Relaxed structures from a DFT study of Ge on As's site in AlAs (F-43m)

They can include metastable forms and reference structures, such as a clean host or a free molecule. Learned potentials proposed many of the starting structures, and made any amorphous part.

A periodic cell (Al27As26Ge, charge -1), relaxed in r2SCAN:
54
Lattice="-8.5181 0 8.5181 0 8.5181 8.5181 -8.5181 8.5181 0" pbc="T T T"
Al -5.674 2.847 2.838
Al -8.525 5.692 2.846
Al -11.346 8.514 2.843
As -4.256 4.271 4.258
As -7.087 7.1 4.258
As -9.945 9.949 4.266
Al -8.517 2.839 5.699
Al -2.838 2.842 5.676
Al -5.69 5.685 5.676
Al -14.191 8.515 5.685
Al -8.521 8.513 5.667
As -7.079 4.261 7.097
As -9.931 7.093 7.102
As -4.252 7.099 7.092
As -12.766 9.947 7.087
As -7.1 9.939 7.093
As -9.935 12.788 7.094
Al -11.336 2.84 8.518
Al -14.188 5.692 8.513
Al -8.514 5.661 8.518
Al -11.363 8.515 8.513
Al -5.673 8.518 8.513
Al -14.211 11.329 8.535
Al -8.517 11.364 8.516
Al -11.355 14.201 8.528
Al -16.998 8.546 8.554
As -12.773 7.102 9.946
As -7.095 7.097 9.935
As -9.938 9.94 9.936
As -4.252 9.939 9.938
Ge -15.613 9.956 9.934
As -12.773 12.781 9.922
As -7.098 12.789 9.938
As -9.939 15.618 9.926
As -9.935 4.262 9.955
Al -11.355 5.687 11.344
Al -14.231 8.549 11.321
Al -17.012 11.328 11.339
Al -8.516 8.519 11.359
Al -11.372 11.359 11.359
Al -14.196 14.181 11.356
As -9.938 7.101 12.781
As -12.778 9.922 12.772
As -7.095 9.943 12.78
As -15.628 12.779 12.779
As -9.934 12.767 12.778
As -12.778 15.611 12.774
Al -11.355 8.538 14.196
Al -14.192 11.357 14.18
Al -17.019 14.204 14.196
Al -11.354 14.191 14.197
As -9.931 9.92 15.622
As -12.775 12.769 15.618
As -15.621 15.619 15.615

A periodic cell (Al27As26Ge, charge +1, net moment 2 μB), relaxed in r2SCAN with forces of up to 0.13 eV/Å left:
54
Lattice="-8.5181 0 8.5181 0 8.5181 8.5181 -8.5181 8.5181 0" pbc="T T T"
Al -5.682 5.694 0.015
Al -8.497 5.693 2.832
Al -2.84 5.676 2.842
Al -0.053 2.866 2.872
As -4.262 4.252 4.253
As -7.083 7.099 4.263
As -9.947 9.903 4.274
Al -2.838 2.863 5.678
Al -11.355 5.692 5.678
Al -5.675 5.674 5.678
Al -0.003 5.677 5.679
Al -8.496 8.512 5.694
Al -2.836 8.492 5.679
Al -5.664 11.358 5.699
As -7.117 4.256 7.089
As -9.934 7.1 7.101
As -4.262 7.084 7.105
As -12.762 9.903 7.084
As -7.088 9.938 7.103
As -9.925 12.769 7.107
Al -5.65 2.866 8.457
Al -8.514 5.689 8.521
Al -2.833 5.678 8.51
Al -11.341 8.515 8.537
Al -5.675 8.517 8.519
Al -8.505 11.351 8.526
Al -2.859 11.365 8.508
As -9.942 4.254 9.919
As -12.771 7.101 9.948
As -7.097 7.101 9.935
As -9.93 9.94 9.943
As -4.261 9.94 9.93
As -7.094 12.778 9.937
As -9.925 15.627 9.937
Ge -15.594 9.891 9.961
As -12.777 12.76 9.953
Al -5.685 5.684 11.349
Al -2.855 8.516 11.343
Al -5.682 11.353 11.349
Al -14.14 8.545 11.417
Al -8.515 8.519 11.354
Al -11.335 11.358 11.368
As -9.927 7.085 12.77
As -7.103 9.941 12.77
As -12.735 9.951 12.815
As -15.598 12.761 12.777
As -9.933 12.805 12.767
As -12.779 15.61 12.77
Al -5.69 8.515 14.174
Al -8.527 11.366 14.171
As -9.975 9.96 15.575
As -12.781 12.803 15.619
As -15.615 15.625 15.621
Al -8.571 8.566 16.971

A periodic cell (Al27As26Ge, charge +3), relaxed in r2SCAN:
54
Lattice="-8.5181 0 8.5181 0 8.5181 8.5181 -8.5181 8.5181 0" pbc="T T T"
Al -5.69 5.707 0.03
Al -8.485 5.704 2.829
Al -0.126 2.892 2.918
Al -2.843 5.688 2.858
As -4.262 4.248 4.251
As -7.085 7.106 4.267
As -9.961 9.859 4.288
Al -2.835 2.883 5.675
Al -11.357 5.688 5.678
Al -5.659 5.683 5.676
Al -0.016 5.684 5.681
Al -8.492 8.511 5.723
Al -2.831 8.489 5.679
Al -5.667 11.358 5.729
As -7.128 4.242 7.078
As -9.932 7.073 7.101
As -4.266 7.092 7.113
As -12.745 9.861 7.07
As -7.088 9.932 7.117
As -9.915 12.759 7.114
Al -5.602 2.889 8.387
Al -8.509 5.684 8.523
Al -2.827 5.686 8.488
Al -11.311 8.514 8.54
Al -5.686 8.519 8.532
Al -8.491 11.355 8.537
Al -2.9 11.37 8.511
As -9.954 4.241 9.903
As -12.769 7.112 9.943
As -7.097 7.082 9.933
As -9.912 9.933 9.938
As -4.278 9.938 9.935
As -7.092 12.784 9.941
Ge -15.571 9.857 9.971
As -12.773 12.73 9.961
As -9.923 15.639 9.952
Al -5.692 5.673 11.335
Al -8.5 8.519 11.342
Al -2.892 8.516 11.343
Al -5.689 11.361 11.347
Al -11.301 11.354 11.362
Al -14.091 8.555 11.472
As -9.916 7.092 12.765
As -7.101 9.936 12.758
As -12.713 9.979 12.836
As -15.589 12.734 12.775
As -9.932 12.817 12.758
As -12.789 15.579 12.767
Al -5.694 8.513 14.145
Al -8.524 11.372 14.135
As -9.998 9.998 15.555
As -12.794 12.818 15.624
As -15.61 15.639 15.633
Al -8.628 8.589 16.923

A periodic cell (Al27As26Ge, net moment 1 μB), relaxed in r2SCAN with forces of up to 0.13 eV/Å left:
54
Lattice="-8.5181 0 8.5181 0 8.5181 8.5181 -8.5181 8.5181 0" pbc="T T T"
Al -5.688 8.519 2.833
As -9.914 9.936 4.234
As -4.257 4.251 4.25
As -7.095 7.079 4.261
Al -2.839 2.844 5.671
Al -11.354 5.68 5.677
Al -5.681 5.677 5.671
Al -8.504 8.519 5.669
As -7.111 4.271 7.086
As -9.944 7.117 7.09
As -4.257 7.089 7.089
As -12.797 9.94 7.114
As -7.09 9.938 7.093
As -9.933 12.764 7.092
Al -5.717 2.889 8.543
Al -14.19 5.68 8.512
Al -8.522 5.7 8.507
Al -2.842 5.673 8.509
Al -11.365 8.523 8.528
Al -5.671 8.518 8.511
Al -8.511 11.352 8.518
As -9.937 4.268 9.922
As -12.769 7.085 9.94
As -7.093 7.103 9.934
Ge -15.619 9.878 9.928
As -9.937 9.94 9.939
As -4.251 9.939 9.928
As -12.774 12.784 9.944
As -7.096 12.778 9.933
As -9.948 15.595 9.923
Al -8.481 2.888 11.324
Al -11.354 5.679 11.348
Al -2.829 8.518 11.34
Al -5.679 11.354 11.347
Al -5.666 5.699 11.362
Al -8.516 8.521 11.356
Al -11.367 11.35 11.362
Al -8.523 14.195 11.354
As -9.935 7.09 12.771
As -12.773 9.916 12.775
As -7.1 9.941 12.774
As -15.598 12.785 12.778
As -9.941 12.77 12.775
As -12.766 15.634 12.783
Al -8.514 5.675 14.188
Al -11.357 8.521 14.187
Al -5.69 8.521 14.2
Al -14.181 11.351 14.186
Al -8.527 11.351 14.2
As -9.942 9.915 15.603
As -12.77 12.772 15.612
As -15.62 15.595 15.602
Al -8.514 8.516 17.031
Al -11.343 11.351 17.022

A periodic cell (Al27As26Ge, charge +2, net moment 1 μB), relaxed in r2SCAN with forces of up to 0.14 eV/Å left:
54
Lattice="-8.5181 0 8.5181 0 8.5181 8.5181 -8.5181 8.5181 0" pbc="T T T"
Al -8.497 5.7 2.834
Al -0.055 2.9 2.872
Al -2.841 5.682 2.854
As -4.262 4.238 4.253
As -7.082 7.09 4.269
As -9.937 9.886 4.263
Al -2.836 2.869 5.678
Al -11.356 5.696 5.677
Al -5.664 5.679 5.678
Al -0.011 5.683 5.682
Al -8.49 8.518 5.702
Al -2.834 8.503 5.681
Al -5.664 11.36 5.705
As -7.124 4.253 7.082
As -9.937 7.097 7.097
As -4.259 7.082 7.106
As -12.772 9.887 7.094
As -7.085 9.934 7.109
As -9.923 12.754 7.109
Al -5.651 2.898 8.454
Al -14.199 5.702 8.534
Al -8.519 5.696 8.517
Al -2.83 5.682 8.502
Al -11.334 8.521 8.542
Al -5.678 8.516 8.522
Al -8.498 11.355 8.533
Al -2.869 11.367 8.506
As -9.949 4.252 9.912
As -12.764 7.093 9.948
As -7.098 7.089 9.934
As -9.923 9.936 9.944
As -4.268 9.937 9.928
As -7.093 12.783 9.938
As -9.93 15.618 9.937
Ge -15.594 9.859 9.962
As -12.774 12.754 9.957
Al -2.863 8.522 11.336
Al -5.686 11.357 11.345
Al -5.683 5.69 11.35
Al -14.131 8.545 11.427
Al -8.511 8.518 11.352
Al -11.328 11.358 11.367
As -9.927 7.084 12.772
As -7.106 9.938 12.764
As -12.733 9.953 12.817
As -15.594 12.757 12.782
As -9.935 12.803 12.766
As -12.779 15.607 12.771
Al -5.697 8.521 14.166
Al -8.53 11.368 14.162
As -9.975 9.963 15.576
As -12.782 12.803 15.617
As -15.614 15.616 15.616
Al -8.576 8.567 16.964

A periodic cell (Al64As63Ge, charge -1), relaxed in r2SCAN:
128
Lattice="-11.3574 0 11.3574 0 11.3574 11.3574 -11.3574 11.3574 0" pbc="T T T"
Al -5.673 2.835 2.837
Al -8.521 5.683 2.837
Al -11.361 8.532 2.842
Al -14.182 11.353 2.843
As -4.261 4.261 4.26
As -7.099 7.099 4.259
As -9.928 9.93 4.266
As -12.789 12.788 4.271
Al -8.521 2.835 5.685
Al -11.36 5.678 5.683
Al -5.681 5.678 5.678
Al -8.526 8.518 5.678
Al -17.035 11.352 5.681
Al -11.361 11.353 5.663
Al -14.199 14.191 5.681
As -7.098 4.26 7.098
As -9.937 7.098 7.099
As -4.26 7.102 7.098
As -12.777 9.937 7.098
As -7.099 9.938 7.098
As -15.617 12.777 7.098
As -9.939 12.776 7.09
As -12.778 15.618 7.099
Al -11.358 2.838 8.537
Al -14.195 5.673 8.521
Al -8.525 5.678 8.518
Al -2.839 5.678 8.519
Al -11.361 8.513 8.517
Al -5.681 8.521 8.52
Al -19.873 11.354 8.533
Al -14.199 11.352 8.516
Al -8.522 11.358 8.513
Al -17.035 14.191 8.517
Al -11.356 14.193 8.513
As -9.924 4.266 9.931
As -12.776 7.095 9.94
As -7.098 7.099 9.937
As -15.617 9.936 9.938
As -9.938 9.936 9.937
As -4.259 9.938 9.938
As -18.445 12.787 9.927
As -12.779 12.777 9.936
As -7.099 12.776 9.938
As -15.616 15.618 9.937
As -9.94 15.617 9.937
As -12.778 18.457 9.937
Al -14.179 2.838 11.358
Al -17.034 5.678 11.356
Al -11.359 5.659 11.357
Al -19.873 8.531 11.356
Al -14.199 8.513 11.355
Al -8.521 8.511 11.36
Al -22.686 11.382 11.388
Al -17.051 11.353 11.355
Al -11.359 11.354 11.356
Al -5.674 11.358 11.361
Al -19.897 14.169 11.38
Al -14.203 14.192 11.36
Al -8.518 14.197 11.357
Al -17.036 17.036 11.364
Al -11.355 17.041 11.361
Al -14.197 19.874 11.365
As -12.785 4.267 12.791
As -15.617 7.098 12.779
As -9.938 7.088 12.777
As -18.449 9.931 12.787
As -12.778 9.935 12.777
As -7.098 9.935 12.777
Ge -21.297 12.787 12.777
As -15.625 12.776 12.777
As -9.938 12.777 12.777
As -4.25 12.776 12.778
As -18.448 15.625 12.765
As -12.779 15.617 12.776
As -7.098 15.617 12.779
As -15.617 18.455 12.776
As -9.939 18.464 12.778
As -12.786 21.287 12.767
Al -14.198 5.678 14.191
Al -17.037 8.518 14.189
Al -11.355 8.511 14.195
Al -19.906 11.384 14.166
Al -14.201 11.358 14.194
Al -8.517 11.354 14.198
Al -22.693 14.169 14.176
Al -17.054 14.196 14.198
Al -11.359 14.197 14.198
Al -19.874 17.018 14.199
Al -14.2 17.035 14.2
Al -17.035 19.87 14.2
As -12.778 7.099 15.618
As -15.618 9.938 15.616
As -9.938 9.936 15.618
As -18.451 12.765 15.621
As -12.778 12.776 15.618
As -7.098 12.777 15.618
As -21.308 15.624 15.625
As -15.618 15.613 15.615
As -9.937 15.617 15.618
As -18.457 18.453 15.616
As -12.777 18.454 15.616
As -15.617 21.294 15.617
Al -14.196 8.521 17.034
Al -17.038 11.365 17.035
Al -11.354 11.358 17.042
Al -19.875 14.195 17.019
Al -14.199 14.197 17.039
Al -22.708 17.036 17.037
Al -17.037 17.031 17.036
Al -19.873 19.871 17.038
Al -14.197 19.871 17.037
As -12.777 9.938 18.457
As -15.617 12.775 18.456
As -9.938 12.777 18.465
As -18.458 15.613 18.455
As -12.775 15.613 18.458
As -21.296 18.455 18.456
As -15.616 18.451 18.456
As -18.456 21.294 18.457
Al -14.196 11.364 19.877
Al -17.034 14.196 19.874
Al -19.873 17.035 19.873
Al -22.707 19.875 19.876
Al -17.036 19.871 19.875
As -12.783 12.764 21.291
As -15.616 15.613 21.298
As -18.457 18.454 21.296
As -21.305 21.287 21.288

A periodic cell (Al64As63Ge, charge +1, net moment 2 μB), relaxed in r2SCAN:
128
Lattice="-11.3574 0 11.3574 0 11.3574 11.3574 -11.3574 11.3574 0" pbc="T T T"
Al -5.686 5.685 0.001
Al -8.521 8.53 0.013
Al -8.517 5.679 2.841
Al -2.848 5.681 2.845
Al -11.343 8.53 2.837
Al -0.052 2.858 2.869
Al -5.669 8.512 2.852
As -4.261 4.252 4.257
As -7.096 7.096 4.262
As -9.926 9.935 4.274
As -12.788 12.749 4.272
Al -2.847 2.85 5.688
Al -11.356 5.686 5.671
Al -5.679 5.676 5.679
Al -0.007 5.677 5.684
Al -14.196 8.522 5.678
Al -8.507 8.511 5.691
Al -2.838 8.511 5.68
Al -5.655 11.349 5.703
Al -11.344 11.351 5.696
Al -8.508 14.191 5.698
As -7.101 4.252 7.097
As -9.939 7.096 7.1
As -4.257 7.09 7.101
As -12.776 9.934 7.103
As -7.093 9.934 7.106
As -15.616 12.761 7.099
As -9.932 12.776 7.108
As -12.773 15.608 7.104
Al -5.671 2.85 8.51
Al -14.2 5.684 8.515
Al -8.514 5.681 8.509
Al -17.038 8.522 8.519
Al -11.355 8.516 8.521
Al -5.678 8.51 8.52
Al -0.01 8.517 8.514
Al -14.189 11.355 8.527
Al -8.513 11.353 8.525
Al -2.859 11.351 8.498
Al -11.351 14.193 8.529
Al -5.682 14.197 8.52
Al -14.194 17.034 8.521
Al -8.518 17.04 8.527
As -9.955 4.258 9.925
As -12.779 7.099 9.936
As -7.101 7.089 9.941
As -15.614 9.935 9.939
As -9.938 9.935 9.939
As -4.262 9.937 9.937
As -18.445 12.75 9.926
As -12.773 12.776 9.942
As -7.099 12.779 9.939
As -15.612 15.608 9.942
As -9.935 15.619 9.941
As -12.774 18.455 9.94
Al -8.494 2.857 11.301
Al -5.675 5.676 11.35
Al -2.841 8.518 11.347
Al -2.866 14.2 11.347
Al -11.359 5.687 11.357
Al -14.194 8.517 11.36
Al -8.518 8.519 11.357
Al -17.022 11.352 11.371
Al -11.354 11.355 11.361
Al -5.686 11.354 11.355
Al -14.187 14.193 11.364
Al -8.518 14.197 11.359
Al -11.353 17.035 11.361
As -12.787 4.255 12.762
As -15.615 7.097 12.776
As -9.94 7.099 12.776
As -18.444 9.937 12.788
As -12.776 9.936 12.777
As -7.101 9.936 12.777
Ge -21.277 12.727 12.798
As -15.607 12.776 12.782
As -9.938 12.778 12.777
As -4.269 12.778 12.772
As -18.461 15.599 12.789
As -12.774 15.619 12.779
As -7.1 15.62 12.776
As -15.616 18.454 12.78
As -9.936 18.458 12.779
As -12.773 21.308 12.776
Al -8.523 5.684 14.193
Al -11.359 8.519 14.197
Al -5.684 8.517 14.194
Al -14.19 11.353 14.201
Al -8.521 11.356 14.194
Al -2.858 11.356 14.188
Al -17.018 14.19 14.207
Al -11.356 14.197 14.196
Al -5.688 14.196 14.193
Al -14.188 17.04 14.197
Al -19.824 11.378 14.254
As -12.774 7.089 15.614
As -15.61 9.934 15.622
As -9.939 9.936 15.614
As -12.777 12.779 15.615
As -7.102 12.777 15.612
As -21.283 15.602 15.616
As -15.611 15.627 15.618
As -9.94 15.62 15.614
As -18.458 18.453 15.614
As -12.773 18.47 15.611
As -15.621 21.291 15.614
As -18.412 12.786 15.662
Al -8.522 8.516 17.03
Al -11.361 11.355 17.028
Al -5.687 11.356 17.027
Al -14.196 14.198 17.032
Al -8.522 14.196 17.027
Al -17.035 17.039 17.037
As -9.943 12.779 18.445
As -12.784 15.631 18.443
As -18.457 21.291 18.449
As -12.779 9.936 18.453
As -15.615 12.786 18.457
As -18.453 15.627 18.462
As -21.293 18.454 18.456
As -15.618 18.462 18.454
Al -11.369 14.201 19.847
Al -8.527 11.355 19.855
As -12.819 12.799 21.253
As -15.628 15.63 21.289
As -18.461 18.469 21.299
As -21.296 21.305 21.295
Al -11.411 11.398 22.654

A periodic cell (Al64As63Ge, net moment 1 μB), relaxed in r2SCAN:
128
Lattice="-11.3574 0 11.3574 0 11.3574 11.3574 -11.3574 11.3574 0" pbc="T T T"
Al -8.521 8.518 0.002
Al -8.518 5.677 2.841
Al -11.357 8.518 2.839
Al -5.673 8.505 2.843
Al -8.516 11.35 2.853
As -12.747 12.777 4.23
As -4.258 4.252 4.252
As -7.094 7.089 4.264
As -9.931 9.911 4.275
Al -2.828 2.841 5.667
Al -5.677 5.67 5.681
Al 0.002 5.686 5.686
Al -14.193 8.516 5.677
Al -8.517 8.503 5.686
Al -2.838 8.513 5.678
Al -11.345 11.35 5.67
Al -5.672 11.353 5.687
Al -8.506 14.188 5.679
As -7.106 4.253 7.1
As -9.944 7.095 7.1
As -4.26 7.092 7.099
As -12.778 9.943 7.096
As -7.097 9.929 7.097
As -15.617 12.77 7.1
As -9.936 12.774 7.097
As -12.77 15.608 7.098
Al -5.692 2.842 8.531
Al -14.197 5.68 8.519
Al -8.522 5.685 8.513
Al -17.04 8.517 8.525
Al -11.357 8.523 8.516
Al -5.681 8.513 8.519
Al -14.191 11.355 8.527
Al -8.513 11.354 8.514
Al -2.847 11.354 8.511
Al -11.349 14.192 8.522
Al -5.674 14.192 8.517
Al -14.2 17.026 8.515
Al -8.514 17.032 8.519
Al -11.361 19.86 8.511
As -9.954 4.277 9.923
As -12.784 7.113 9.934
As -7.102 7.094 9.94
As -15.623 9.944 9.94
As -9.936 9.94 9.937
As -4.259 9.928 9.934
As -12.773 12.779 9.943
As -7.095 12.774 9.936
As -15.618 15.609 9.945
As -9.935 15.617 9.941
As -12.784 18.445 9.933
As -18.488 12.778 9.969
Al -0.008 11.347 11.346
Al -8.558 2.899 11.391
Al -11.366 5.695 11.351
Al -5.676 5.683 11.36
Al -14.201 8.524 11.36
Al -8.518 8.521 11.359
Al -17.05 11.352 11.374
Al -11.355 11.355 11.361
Al -5.672 11.354 11.353
Al -14.195 14.193 11.367
Al -8.515 14.192 11.356
Al -11.358 17.035 11.358
Al -5.676 17.031 11.357
Al -14.204 19.861 11.355
As -12.788 4.272 12.765
As -15.615 7.095 12.773
As -9.938 7.101 12.778
As -18.447 9.914 12.788
As -12.78 9.941 12.781
As -7.095 9.941 12.776
Ge -21.297 12.702 12.775
As -15.621 12.775 12.781
As -9.938 12.778 12.778
As -4.256 12.775 12.776
As -18.445 15.631 12.792
As -12.775 15.617 12.781
As -7.101 15.617 12.776
As -15.619 18.451 12.783
As -9.938 18.451 12.778
As -12.79 21.269 12.769
Al -11.318 2.898 14.167
Al -14.2 5.684 14.195
Al -8.509 5.696 14.206
Al -11.356 8.521 14.198
Al -5.674 8.523 14.198
Al -14.203 11.355 14.203
Al -8.52 11.355 14.196
Al -17.041 14.187 14.21
Al -11.36 14.192 14.2
Al -5.681 14.192 14.19
Al -14.2 17.031 14.201
Al -14.186 22.708 14.183
As -12.775 7.095 15.614
As -15.618 9.929 15.621
As -9.94 9.941 15.621
As -18.441 12.762 15.635
As -12.78 12.774 15.621
As -7.102 12.779 15.614
As -21.28 15.635 15.634
As -15.619 15.615 15.622
As -9.941 15.617 15.616
As -18.448 18.469 15.625
As -12.777 18.451 15.616
As -15.61 21.3 15.618
Al -8.518 8.524 17.042
Al -11.362 11.354 17.043
Al -5.685 11.355 17.031
Al -14.201 14.192 17.04
Al -8.527 14.193 17.035
Al -17.034 17.038 17.041
Al -11.361 17.032 17.039
As -12.781 9.929 18.458
As -15.618 12.772 18.456
As -9.94 12.775 18.46
As -18.451 15.615 18.458
As -12.782 15.616 18.456
As -21.289 18.452 18.455
As -15.616 18.462 18.459
As -18.455 21.3 18.463
Al -11.37 14.188 19.878
Al -19.89 22.708 19.887
As -12.794 12.762 21.279
As -15.615 15.616 21.293
As -18.457 18.451 21.299
As -21.305 21.268 21.28
Al -14.194 14.187 22.704

A periodic cell (Al27As26Ge, charge +2, net moment 1 μB), relaxed in HSE06:
54
Lattice="-8.5181 0 8.5181 0 8.5181 8.5181 -8.5181 8.5181 0" pbc="T T T"
Al -5.685 5.686 0.019
Al -8.495 5.686 2.831
Al -0.099 2.97 2.916
Al -2.838 5.678 2.856
Al -5.578 8.505 2.949
As -4.263 4.242 4.251
As -7.088 7.086 4.272
As -9.926 9.88 4.253
Al -2.836 2.876 5.678
Al -11.355 5.685 5.677
Al -5.66 5.677 5.679
Al -0.016 5.681 5.681
Al -8.482 8.508 5.708
Al -2.833 8.498 5.682
Al -5.661 11.347 5.712
As -7.139 4.266 7.073
As -9.94 7.103 7.095
As -4.259 7.091 7.104
As -12.781 9.881 7.103
As -7.089 9.939 7.11
As -9.924 12.759 7.109
Al -5.608 2.968 8.409
Al -8.514 5.708 8.518
Al -2.832 5.682 8.497
Al -5.677 8.516 8.521
Al -8.5 11.348 8.533
Al -2.876 11.357 8.503
Al -11.329 8.51 8.551
As -9.954 4.263 9.893
As -12.766 7.09 9.945
As -7.098 7.104 9.934
As -9.924 9.939 9.943
As -4.267 9.941 9.929
As -7.095 12.781 9.938
As -9.93 15.619 9.94
Ge -15.582 9.793 9.968
As -12.769 12.765 9.972
Al -5.683 5.704 11.349
Al -2.867 8.513 11.329
Al -5.687 11.351 11.345
Al -8.513 8.516 11.354
Al -11.323 11.346 11.37
As -9.929 7.091 12.772
As -7.103 9.941 12.764
As -12.729 9.959 12.823
As -15.577 12.768 12.787
As -9.934 12.806 12.763
As -12.775 15.615 12.774
Al -5.703 8.512 14.163
Al -8.53 11.358 14.154
As -9.978 9.975 15.571
As -12.786 12.807 15.619
As -15.611 15.615 15.616
Al -8.614 8.532 16.925

A periodic cell (Al27As26Ge, charge +1, net moment 2 μB), relaxed in HSE06:
54
Lattice="-8.5181 0 8.5181 0 8.5181 8.5181 -8.5181 8.5181 0" pbc="T T T"
Al -5.68 5.688 0.014
Al -8.499 5.687 2.836
Al -0.074 2.897 2.89
Al -2.84 5.678 2.852
Al -5.598 8.519 2.927
As -4.26 4.251 4.254
As -7.091 7.097 4.272
As -9.944 9.894 4.27
Al -2.837 2.863 5.678
Al -11.355 5.683 5.678
Al -5.664 5.677 5.676
Al -0.012 5.679 5.681
Al -8.497 8.508 5.704
Al -2.835 8.495 5.68
Al -5.664 11.353 5.705
As -7.121 4.266 7.077
As -9.936 7.095 7.098
As -4.26 7.095 7.104
As -12.765 9.895 7.087
As -7.091 9.941 7.108
As -9.927 12.767 7.105
Al -5.633 2.897 8.434
Al -8.515 5.689 8.518
Al -2.832 5.679 8.5
Al -11.331 8.51 8.536
Al -5.678 8.514 8.52
Al -8.505 11.352 8.528
Al -2.868 11.361 8.507
As -9.952 4.263 9.912
As -12.764 7.101 9.941
As -7.098 7.099 9.935
As -9.926 9.941 9.941
As -4.266 9.942 9.932
As -7.094 12.783 9.938
As -9.932 15.628 9.944
Ge -15.585 9.862 9.966
As -12.771 12.767 9.957
Al -2.865 8.513 11.344
Al -5.682 11.354 11.35
Al -5.683 5.686 11.351
Al -8.513 8.515 11.354
Al -11.329 11.353 11.367
As -9.929 7.095 12.772
As -7.101 9.942 12.765
As -12.73 9.962 12.82
As -15.593 12.769 12.784
As -9.934 12.804 12.767
As -12.778 15.608 12.772
Al -5.689 8.513 14.165
Al -8.525 11.362 14.163
As -9.979 9.973 15.571
As -12.782 12.804 15.618
As -15.607 15.625 15.614
Al -8.595 8.545 16.946

A periodic cell (Al27As26Ge, charge -1), relaxed in HSE06:
54
Lattice="-8.5181 0 8.5181 0 8.5181 8.5181 -8.5181 8.5181 0" pbc="T T T"
Al -5.674 2.847 2.838
Al -8.525 5.692 2.846
Al -11.346 8.514 2.843
As -4.256 4.271 4.258
As -7.087 7.1 4.258
As -9.945 9.949 4.266
Al -8.517 2.839 5.699
Al -2.838 2.842 5.676
Al -5.69 5.685 5.676
Al -14.191 8.515 5.685
Al -8.521 8.513 5.667
As -7.079 4.261 7.097
As -9.931 7.093 7.102
As -4.252 7.099 7.092
As -12.766 9.947 7.087
As -7.1 9.939 7.093
As -9.935 12.788 7.094
Al -11.336 2.84 8.518
Al -14.188 5.692 8.513
Al -8.514 5.661 8.518
Al -11.363 8.515 8.513
Al -5.673 8.518 8.513
Al -14.211 11.329 8.535
Al -8.517 11.364 8.516
Al -11.355 14.201 8.528
Al -16.998 8.546 8.554
As -12.773 7.102 9.946
As -7.095 7.097 9.935
As -9.938 9.94 9.936
As -4.252 9.939 9.938
Ge -15.613 9.956 9.934
As -12.773 12.781 9.922
As -7.098 12.789 9.938
As -9.939 15.618 9.926
As -9.935 4.262 9.955
Al -11.355 5.687 11.344
Al -14.231 8.549 11.321
Al -17.012 11.328 11.339
Al -8.516 8.519 11.359
Al -11.372 11.359 11.359
Al -14.196 14.181 11.356
As -9.938 7.101 12.781
As -12.778 9.922 12.772
As -7.095 9.943 12.78
As -15.628 12.779 12.779
As -9.934 12.767 12.778
As -12.778 15.611 12.774
Al -11.355 8.538 14.196
Al -14.192 11.357 14.18
Al -17.019 14.204 14.196
Al -11.354 14.191 14.197
As -9.931 9.92 15.622
As -12.775 12.769 15.618
As -15.621 15.619 15.615

A periodic cell (Al27As26Ge, net moment 1 μB), relaxed in HSE06:
54
Lattice="-8.5181 0 8.5181 0 8.5181 8.5181 -8.5181 8.5181 0" pbc="T T T"
Al -5.678 5.68 0.005
Al -8.513 5.68 2.835
Al -5.675 8.497 2.848
As -9.903 9.943 4.227
As -4.259 4.252 4.255
As -7.093 7.081 4.273
Al -2.839 2.845 5.676
Al -5.68 5.671 5.681
Al -0.006 5.677 5.675
Al -8.503 8.517 5.673
Al -2.834 8.515 5.682
As -7.123 4.276 7.088
As -9.948 7.119 7.086
As -4.261 7.094 7.094
As -12.807 9.943 7.13
As -7.088 9.944 7.088
As -9.935 12.764 7.098
Al -5.713 2.923 8.547
Al -8.527 5.704 8.508
Al -2.84 5.676 8.51
Al -11.362 8.517 8.531
Al -5.675 8.519 8.513
Al -8.516 11.342 8.52
Al -8.523 17.009 8.502
As -9.942 4.272 9.913
As -12.763 7.085 9.944
As -7.095 7.106 9.937
Ge -15.62 9.85 9.933
As -9.947 9.943 9.947
As -4.252 9.942 9.929
As -7.099 12.771 9.934
As -9.951 15.598 9.932
As -12.764 12.795 9.955
Al -8.479 2.923 11.327
Al -2.83 8.519 11.343
Al -11.352 5.671 11.353
Al -5.667 5.701 11.367
Al -8.521 8.518 11.358
Al -11.367 11.348 11.376
Al -5.679 11.348 11.352
As -9.941 7.096 12.772
As -12.769 9.908 12.781
As -7.104 9.942 12.779
As -15.593 12.798 12.792
As -9.933 12.782 12.77
As -12.765 15.637 12.786
Al -5.69 8.519 14.2
Al -14.174 11.347 14.186
Al -8.534 11.348 14.2
Al -11.356 14.191 14.195
As -9.939 9.919 15.612
As -12.781 12.783 15.618
As -15.615 15.594 15.597
Al -11.35 11.349 17.017

A periodic cell (Al27As26Ge, charge +3), relaxed in HSE06:
54
Lattice="-8.5181 0 8.5181 0 8.5181 8.5181 -8.5181 8.5181 0" pbc="T T T"
Al -2.845 5.678 2.865
Al -0.255 3.146 3.085
Al -5.467 8.425 3.065
As -9.917 9.882 4.245
As -4.263 4.244 4.256
As -7.114 7.085 4.274
Al -2.835 2.865 5.679
Al -11.358 5.694 5.671
Al -5.65 5.673 5.681
Al -0.018 5.672 5.682
Al -8.48 8.523 5.726
Al -2.835 8.481 5.68
Al -5.666 11.343 5.738
As -7.167 4.282 7.07
As -9.954 7.121 7.084
As -4.259 7.093 7.113
As -12.793 9.88 7.111
As -7.087 9.942 7.12
As -9.919 12.756 7.107
Al -5.433 3.139 8.264
Al -0.207 8.441 8.293
Al -8.517 5.748 8.514
Al -2.822 5.672 8.492
Al -5.675 8.517 8.521
Al -8.501 11.346 8.534
Al -2.898 11.353 8.502
Al -5.692 14.17 8.54
Al -11.313 8.528 8.553
As -9.967 4.287 9.863
As -12.773 7.096 9.917
As -7.1 7.12 9.93
Ge -15.605 9.379 9.93
As -9.914 9.94 9.948
As -4.272 9.946 9.925
As -7.093 12.766 9.942
As -12.752 12.796 10.007
As -9.925 15.62 9.964
Al -5.688 5.743 11.347
Al -2.881 8.529 11.323
Al -5.681 11.348 11.348
Al -8.492 14.171 11.345
Al -8.511 8.514 11.356
Al -11.299 11.342 11.366
As -9.925 7.094 12.771
As -7.107 9.949 12.754
As -12.707 9.992 12.846
As -15.545 12.792 12.801
As -9.937 12.812 12.768
As -12.77 15.633 12.778
Al -5.712 8.525 14.143
Al -8.528 11.351 14.135
As -10.006 9.999 15.545
As -12.78 12.817 15.613
As -15.586 15.61 15.615
